Relaxed structures from a DFT study of C on Hf's site in HfO2 (P21/c)

They can include metastable forms and reference structures, such as a clean host or a free molecule. Learned potentials proposed many of the starting structures, and made any amorphous part.

A periodic cell (CHf23O48, charge -2), relaxed in DD-RSH-CAM:
72
Lattice="5.9776 -5.1817 -5.2301 5.9776 5.1817 -5.2301 3.3847 0 10.4407" pbc="T T T"
O 8.351 0.775 -7.026
Hf 10.155 -0.217 -6.778
Hf 7.26 2.387 -6.317
O 8.979 -1.781 -5.937
O 10.876 1.193 -5.304
O 6.107 3.774 -5.277
O 6.249 -1.297 -5.093
O 11.355 -1.274 -5.079
O 8.041 1.669 -4.476
O 8.079 -3.54 -4.203
Hf 9.739 2.764 -4.172
Hf 4.704 -2.467 -4.104
Hf 9.874 -2.321 -4.14
Hf 6.851 0.203 -3.727
Hf 12.017 0.235 -3.714
O 8.601 -0.894 -3.412
C 7.43 -3.436 -3.099
O 5.312 1.309 -2.77
O 10.438 1.327 -2.726
O 4.943 -3.732 -2.525
O 10.892 -1.328 -2.498
O 5.728 -1.235 -2.498
O 5.59 3.745 -2.411
O 7.787 -4.148 -2.092
O 7.643 0.919 -1.87
O 12.784 0.939 -1.899
O 2.469 0.884 -1.808
Hf 4.163 -0.214 -1.548
Hf 9.311 -0.213 -1.543
Hf 14.486 -0.227 -1.51
Hf 6.323 -2.766 -1.191
Hf 6.419 2.384 -1.144
O 3.035 -1.756 -0.827
O 8.099 -1.69 -0.835
O 8.092 3.559 -0.774
O 4.874 1.26 -0.146
O 9.984 1.258 -0.144
O 5.34 -1.278 0.078
O 10.404 -1.269 0.103
O 7.237 -3.569 0.623
O 7.201 1.685 0.742
O 12.298 1.669 0.767
Hf 8.871 -2.415 1.011
Hf 8.882 2.819 1.058
Hf 6.034 0.199 1.483
Hf 11.09 0.209 1.52
O 7.712 -0.926 1.795
O 12.738 -0.917 1.824
O 2.748 -1.034 1.896
O 7.697 4.251 1.857
O 9.57 -3.871 2.408
O 4.501 1.33 2.45
O 9.508 1.339 2.458
O 9.983 -1.378 2.725
O 5.068 -1.335 2.742
O 10.046 3.852 2.653
O 6.793 0.908 3.355
Hf 3.432 -0.329 3.588
Hf 8.452 -0.238 3.7
Hf 5.62 -2.826 4.14
Hf 10.617 -2.81 4.1
Hf 5.598 2.366 4.137
O 7.27 -1.673 4.466
O 7.163 3.584 4.468
O 9.048 -3.81 4.963
O 4.025 1.24 5.04
O 9.106 1.188 5.092
O 4.479 -1.285 5.297
O 6.34 1.692 5.984
Hf 8.06 2.873 6.31
Hf 5.156 0.198 6.701
O 6.829 -0.907 7.031

A periodic cell (CHf23O48, charge -3, net moment 1 μB), relaxed in DD-RSH-CAM:
72
Lattice="5.9776 -5.1817 -5.2301 5.9776 5.1817 -5.2301 3.3847 0 10.4407" pbc="T T T"
O 8.366 0.789 -7.02
Hf 10.171 -0.213 -6.761
Hf 7.244 -2.836 -6.308
Hf 7.263 2.395 -6.315
O 8.97 -1.769 -5.961
O 10.884 1.187 -5.316
O 6.1 3.784 -5.281
O 6.247 -1.288 -5.087
O 11.322 -1.292 -5.054
O 8.021 1.719 -4.472
O 8.044 -3.572 -4.305
Hf 9.764 2.764 -4.189
Hf 4.711 -2.469 -4.101
Hf 9.742 -2.35 -4.101
Hf 6.85 0.225 -3.726
Hf 11.998 0.222 -3.725
O 8.642 -0.737 -3.47
C 7.656 -3.265 -3.036
O 5.294 1.318 -2.762
O 10.443 1.342 -2.731
O 4.995 -3.736 -2.55
O 10.862 -1.334 -2.468
O 5.737 -1.227 -2.506
O 5.589 3.743 -2.403
O 7.785 -4.214 -2.057
O 7.618 0.931 -1.854
O 12.762 0.925 -1.89
O 2.472 0.872 -1.815
Hf 4.178 -0.222 -1.542
Hf 9.303 -0.19 -1.545
Hf 14.468 -0.222 -1.515
Hf 6.411 -2.784 -1.243
Hf 6.387 2.386 -1.111
O 3.039 -1.76 -0.844
O 8.114 -1.642 -0.795
O 8.08 3.539 -0.768
O 4.863 1.245 -0.135
O 9.98 1.264 -0.146
O 5.345 -1.274 0.075
O 10.418 -1.264 0.127
O 7.244 -3.571 0.644
O 7.2 1.676 0.759
O 12.286 1.682 0.777
Hf 8.873 -2.407 1.03
Hf 8.875 2.817 1.057
Hf 6.019 0.192 1.492
Hf 11.098 0.208 1.528
O 7.712 -0.925 1.815
O 12.753 -0.9 1.82
O 2.775 -1.031 1.869
O 7.687 4.247 1.854
O 9.571 -3.878 2.42
O 4.503 1.309 2.462
O 9.515 1.337 2.461
O 9.987 -1.383 2.737
O 5.077 -1.336 2.746
O 10.038 3.851 2.654
O 6.797 0.912 3.368
Hf 3.388 -0.318 3.58
Hf 8.452 -0.243 3.704
Hf 5.616 -2.815 4.137
Hf 5.586 2.366 4.137
O 7.267 -1.673 4.466
O 7.162 3.577 4.464
O 9.009 -3.807 4.951
O 4.034 1.247 5.059
O 9.102 1.196 5.092
O 4.469 -1.282 5.304
O 6.34 1.699 5.994
Hf 8.055 2.878 6.311
Hf 5.161 0.199 6.705
O 6.833 -0.908 7.025

A periodic cell (CHf23O48, charge -4), relaxed in DD-RSH-CAM:
72
Lattice="5.9776 -5.1817 -5.2301 5.9776 5.1817 -5.2301 3.3847 0 10.4407" pbc="T T T"
O 8.354 0.771 -6.992
Hf 10.164 -0.241 -6.726
Hf 7.241 -2.875 -6.251
Hf 7.244 2.381 -6.3
O 8.953 -1.786 -5.967
O 10.84 1.167 -5.295
O 6.077 3.774 -5.273
O 6.213 -1.299 -5.069
O 11.326 -1.3 -5.055
O 7.974 1.753 -4.439
O 7.902 -3.529 -4.32
Hf 9.751 2.752 -4.174
Hf 4.686 -2.492 -4.083
Hf 9.628 -2.431 -4.051
Hf 6.84 0.212 -3.706
Hf 11.951 0.187 -3.722
O 8.657 -0.661 -3.501
C 7.858 -3.122 -2.923
O 5.263 1.303 -2.74
O 10.418 1.334 -2.713
O 5.01 -3.763 -2.553
O 5.713 -1.243 -2.5
O 10.836 -1.358 -2.436
O 5.578 3.722 -2.396
O 7.809 -4.201 -1.972
O 12.72 0.887 -1.87
O 2.451 0.836 -1.797
O 7.582 0.912 -1.831
Hf 4.168 -0.247 -1.522
Hf 9.271 -0.219 -1.541
Hf 14.437 -0.24 -1.506
Hf 6.429 -2.817 -1.255
Hf 6.346 2.373 -1.078
O 3.024 -1.785 -0.838
O 8.072 3.499 -0.767
O 8.072 -1.609 -0.718
O 4.838 1.215 -0.115
O 9.957 1.232 -0.133
O 5.319 -1.287 0.095
O 10.406 -1.294 0.157
O 7.218 -3.592 0.684
O 7.188 1.647 0.778
O 12.252 1.666 0.806
Hf 8.852 -2.428 1.06
Hf 8.856 2.793 1.069
Hf 6.008 0.162 1.511
Hf 11.079 0.178 1.553
O 12.743 -0.913 1.835
O 2.784 -1.004 1.859
O 7.695 -0.957 1.864
O 7.664 4.223 1.86
O 9.548 -3.91 2.439
O 4.537 1.259 2.487
O 9.501 1.315 2.478
O 10.016 3.827 2.667
O 5.065 -1.369 2.763
O 9.972 -1.406 2.764
O 6.801 0.895 3.397
Hf 3.357 -0.321 3.596
Hf 8.439 -0.274 3.734
Hf 5.565 2.342 4.149
Hf 5.588 -2.841 4.153
O 7.235 -1.693 4.488
O 7.142 3.552 4.479
O 8.936 -3.822 4.946
O 4.025 1.228 5.086
O 9.088 1.182 5.112
O 4.446 -1.302 5.323
O 6.327 1.679 6.018
Hf 8.039 2.861 6.325
Hf 5.142 0.18 6.724
O 6.809 -0.931 7.04

A periodic cell (CHf23O48, charge +1, net moment 1 μB), relaxed in DD-RSH-CAM:
72
Lattice="5.9776 -5.1817 -5.2301 5.9776 5.1817 -5.2301 3.3847 0 10.4407" pbc="T T T"
O 8.411 0.827 -7.023
Hf 10.187 -0.222 -6.799
Hf 7.281 2.338 -6.344
O 8.964 -1.767 -5.93
O 10.793 1.283 -5.259
O 6.047 3.841 -5.202
O 6.215 -1.298 -5.111
O 11.33 -1.227 -5.109
O 7.984 1.807 -4.377
O 8.059 -3.621 -4.267
Hf 9.759 2.721 -4.196
Hf 9.86 -2.3 -4.144
Hf 4.613 2.788 -4.032
Hf 6.853 0.183 -3.723
Hf 11.992 0.222 -3.716
O 8.601 -0.882 -3.419
O 5.291 1.245 -2.74
O 10.418 1.323 -2.723
O 5.141 -3.763 -2.544
O 5.809 -1.313 -2.525
O 10.926 -1.319 -2.5
O 5.607 3.703 -2.421
O 7.749 -4.189 -2.156
O 12.757 0.945 -1.91
O 2.493 0.88 -1.813
O 7.619 0.88 -1.842
Hf 14.455 -0.127 -1.576
Hf 4.187 -0.229 -1.547
Hf 9.308 -0.215 -1.541
Hf 6.335 -2.76 -1.124
Hf 6.424 2.356 -1.126
O 3 -1.724 -0.765
O 8.121 -1.726 -0.838
O 8.133 3.525 -0.845
O 4.87 1.254 -0.117
O 9.969 1.255 -0.127
O 5.337 -1.288 0.081
O 10.431 -1.279 0.098
O 7.244 -3.614 0.583
O 12.298 1.635 0.749
O 7.176 1.709 0.777
Hf 8.86 -2.399 1.02
Hf 8.872 2.793 1.09
Hf 6.007 0.223 1.5
Hf 11.075 0.197 1.52
O 2.545 -0.479 1.722
O 7.647 -0.959 1.811
O 7.705 4.287 1.815
O 12.73 -0.94 1.854
C 2.072 0.681 1.863
O 9.576 -3.869 2.403
O 9.515 1.32 2.469
O 4.46 1.351 2.488
O 9.964 -1.363 2.707
O 4.78 -1.343 2.691
O 10.023 3.839 2.709
O 6.745 0.879 3.37
Hf 8.428 -0.249 3.711
Hf 3.455 -0.246 3.807
Hf 10.62 -2.794 4.066
Hf 5.619 2.385 4.135
Hf 5.575 -2.832 4.151
O 7.211 -1.669 4.463
O 7.366 3.487 4.457
O 9.059 -3.802 4.942
O 4.05 1.241 5.072
O 9.132 1.21 5.095
O 4.479 -1.279 5.341
O 6.326 1.692 6.001
Hf 8.071 -2.489 6.313
Hf 5.184 0.178 6.757
O 6.846 -0.948 7.067
